Relaxed structures: Ag3AsS4

In Ag3AsS4, one Ag atom in 12 (site 2 of 2) was replaced by Cr, Ru or Ta. All runs used one cell of 32 atoms, in which the atoms and the lattice relaxed.

Cr substituting for Ag (site 2 of 2) in Ag3AsS4 (Pmn21), 1 in 12, relaxed in r2SCAN:
32
Lattice="-0.0019 6.9897 6.7274 -0.0484 -6.8946 6.628 7.8616 0.0733 6.6483" pbc="T T T"
S 0.014 -0.831 2.637
S 0.136 -5.258 5.663
S 1.291 4.354 5.687
S 3.863 0.982 5.875
S 2.296 -2.222 5.964
Ag 0.161 -1.234 6.762
As 3.992 -1.037 6.866
Ag 1.843 2.127 6.891
Ag 2.275 -4.564 6.955
S 4.079 5.955 9.15
S 0.183 -1.461 9.282
S 6.13 -4.227 9.373
S 5.888 2.145 9.413
S 1.826 2.421 9.371
S 1.787 -4.504 9.473
Ag 4.145 -5.626 10.017
S 3.474 -1.483 10.015
Ag 5.884 4.565 10.144
As 7.745 1.252 10.168
As -0.034 1.38 10.177
Ag 2.11 4.813 10.19
Cr 1.677 -2.443 10.302
Ag 3.649 1.051 10.414
Ag 5.998 -1.982 10.501
S 7.692 1.164 12.344
S 5.765 4.985 12.621
S 4.175 1.039 12.877
S 5.774 -2.159 12.987
Ag 7.67 6.451 13.445
Ag 5.778 -4.698 13.475
As 3.867 -1.081 13.537
Ag 6.012 2.696 13.601

Cr substituting for Ag (site 2 of 2) in Ag3AsS4 (Pmn21), 1 in 12, relaxed in PBEsol:
32
Lattice="0.029 6.8814 6.6227 -0.0829 -6.8138 6.5518 7.7296 0.0969 6.5553" pbc="T T T"
S 1.404 4.316 5.643
S 0.18 -5.35 5.693
S 2.165 -2.155 5.828
S 3.787 1.034 5.813
Ag 0.163 -1.023 6.682
Ag 2.275 -4.43 6.801
As 3.884 -1.015 6.779
Ag 1.721 2.037 6.786
S 4.039 5.818 9.029
S 0.201 -1.318 9.157
S 7.599 -0.866 9.164
S 5.772 2.143 9.247
S 1.815 2.379 9.236
S 1.885 -4.291 9.267
S 5.945 -4.256 9.316
Ag 3.915 -5.612 9.9
S 3.485 -1.344 9.876
Ag 5.935 4.523 9.938
As 7.646 1.222 10
Ag 2.014 4.79 9.97
As 0.009 1.281 10.081
Cr 1.709 -2.349 10.158
Ag 3.674 1.123 10.23
Ag 5.838 -2.062 10.411
S 7.423 1.258 12.219
S 5.662 4.863 12.389
S 4.118 0.992 12.659
S 5.76 -2.178 12.854
Ag 5.722 -4.697 13.287
As 3.802 -1.146 13.327
Ag 7.549 6.221 13.292
Ag 5.744 2.685 13.508

Ru substituting for Ag (site 2 of 2) in Ag3AsS4 (Pmn21), 1 in 12, relaxed in r2SCAN:
32
Lattice="-0.0419 6.9685 6.7075 -0.0854 -6.9144 6.652 7.8044 0.0519 6.6036" pbc="T T T"
S 0.072 -5.34 5.718
S 3.813 0.944 5.818
S 1.597 4.469 5.827
S 2.249 -2.235 6.004
Ag 0.139 -1.155 6.799
As 3.984 -1.053 6.844
Ag 1.887 2.143 6.924
Ag 2.217 -4.586 6.953
S 3.953 5.858 9.056
S 0.061 -1.286 9.337
S 7.745 -0.828 9.26
S 1.643 -4.472 9.436
S 5.782 2.115 9.375
S 1.727 2.396 9.401
S 3.51 -1.478 9.838
Ag 3.886 -5.712 9.963
Ag 5.837 4.548 10.046
As 7.632 1.197 10.126
As -0.083 1.331 10.22
Ag 1.988 4.806 10.221
Ru 1.61 -2.412 10.308
Ag 5.894 -2.134 10.442
Ag 3.583 0.983 10.353
S 7.627 1.193 12.307
S 5.688 4.919 12.542
S 4.065 0.996 12.841
S 5.713 -2.208 12.956
Ag 7.678 6.286 13.396
Ag 5.662 -4.743 13.472
As 3.82 -1.126 13.466
Ag 5.917 2.663 13.564
S 5.962 2.557 16.068

Ru substituting for Ag (site 2 of 2) in Ag3AsS4 (Pmn21), 1 in 12, relaxed in PBEsol:
32
Lattice="0.0009 6.9088 6.5873 -0.0974 -6.8757 6.5535 7.693 0.0728 6.5124" pbc="T T T"
S 0.075 -5.396 5.704
S 1.629 4.43 5.727
S 3.758 0.987 5.776
S 2.168 -2.214 5.872
Ag 0.101 -1.117 6.639
Ag 2.179 -4.521 6.783
As 3.898 -1.043 6.757
Ag 1.797 2.126 6.809
S 3.96 5.815 8.978
S 0.092 -1.285 9.128
S 7.564 -0.894 9.12
S 1.759 -4.393 9.233
S 5.713 2.139 9.238
S 5.858 -4.381 9.261
S 1.756 2.396 9.251
S 3.509 -1.359 9.635
Ag 3.799 -5.692 9.866
Ag 5.859 4.531 9.882
As 7.591 1.187 9.957
Ag 1.954 4.794 9.99
Ru 1.66 -2.379 10.108
As -0.047 1.271 10.056
Ag 3.606 1.051 10.187
Ag 5.769 -2.143 10.296
S 7.481 1.212 12.179
S 5.653 4.848 12.342
S 4.046 0.993 12.629
S 5.643 -2.241 12.76
Ag 7.608 6.172 13.203
Ag 5.608 -4.729 13.299
As 3.747 -1.136 13.272
Ag 5.804 2.646 13.394

Ta substituting for Ag (site 2 of 2) in Ag3AsS4 (Pmn21), 1 in 12, relaxed in r2SCAN:
32
Lattice="-0.2051 7.0812 6.7171 -0.1169 -7.0325 6.6712 7.6505 -0.02 6.5003" pbc="T T T"
S -0.009 -5.147 5.669
S 3.616 0.871 5.701
S 2.205 -2.337 6.006
Ag 0.034 -1.262 6.666
Ag 5.568 2.039 6.74
As 3.924 -1.086 6.779
Ag 1.792 2.252 6.868
Ag 2.191 -4.685 6.979
S 3.587 5.845 9.003
S 7.529 -0.827 9.121
S 5.855 -4.39 9.205
S -0.076 -1.634 9.306
S 5.512 2.05 9.28
S 1.519 2.414 9.369
S 1.608 -4.83 9.537
S 3.418 -1.557 9.81
Ag 4.092 -5.98 9.933
As 7.352 1.144 10.047
Ag 5.447 4.489 10.005
Ag 3.324 0.976 10.3
Ag 1.566 4.793 10.265
Ta 1.583 -2.602 10.414
Ag 5.896 -2.189 10.465
S 7.358 1.124 12.233
S 5.477 5.039 12.429
S 1.542 -2.211 12.765
S 3.785 0.896 12.811
S 5.361 -2.403 12.906
Ag 7.269 6.675 13.251
Ag 5.797 2.765 13.414
As 3.654 -1.16 13.501
As 7.305 1.337 16.686

Ta substituting for Ag (site 2 of 2) in Ag3AsS4 (Pmn21), 1 in 12, relaxed in PBEsol:
32
Lattice="-0.1139 7.0166 6.659 -0.1207 -6.8633 6.5011 7.6309 0.0835 6.4384" pbc="T T T"
S 0.007 -5.11 5.58
S 3.63 0.995 5.697
S 2.138 -2.235 5.832
S 1.628 4.851 6.063
Ag 0.022 -1.192 6.553
Ag 1.76 2.412 6.641
As 3.853 -1.03 6.698
Ag 5.6 2.071 6.711
Ag 2.166 -4.537 6.788
S 7.528 -0.777 9.035
S 3.765 5.865 8.998
S 5.798 -4.208 9.055
S -0.008 -1.459 9.113
S 5.505 2.131 9.189
S 1.592 2.449 9.17
S 1.691 -4.65 9.284
S 3.436 -1.364 9.672
Ag 4.017 -5.735 9.778
As 7.392 1.24 9.925
Ag 5.631 4.504 9.902
Ag 1.767 4.776 10.037
Ag 3.37 1.105 10.184
Ta 1.616 -2.473 10.252
Ag 5.821 -2.042 10.277
S 7.393 1.236 12.143
S 5.528 5.07 12.295
S 3.909 1.106 12.622
S 5.454 -2.266 12.696
Ag 5.822 2.826 13.248
Ag 7.292 6.623 13.199
As 3.727 -0.989 13.289
As 7.369 1.462 16.457
